Relaxed structures: Mg2STe

In Mg2STe, every Mg atom was replaced by Ca or Ba. Each began in the structure of Mg2STe, and the atoms and the lattice relaxed within its symmetry.

Mg2STe (R3m), relaxed in WC (ABINIT):
{"group": "R3m", "cell": {"a": 4.26, "c": 21.074}, "sites": [["Mg", "3a", 0, 0, 0.5197], ["Mg", "3a", 0, 0, 0.9995], ["S", "3a", 0, 0, 0.8835], ["Te", "3a", 0, 0, 0.3875]]}

Ca2STe (R3m), relaxed in WC (ABINIT):
{"group": "R3m", "cell": {"a": 4.61, "c": 23.407}, "sites": [["Ca", "3a", 0, 0, 0.518], ["Ca", "3a", 0, 0, 0.9993], ["S", "3a", 0, 0, 0.884], ["Te", "3a", 0, 0, 0.3889]]}
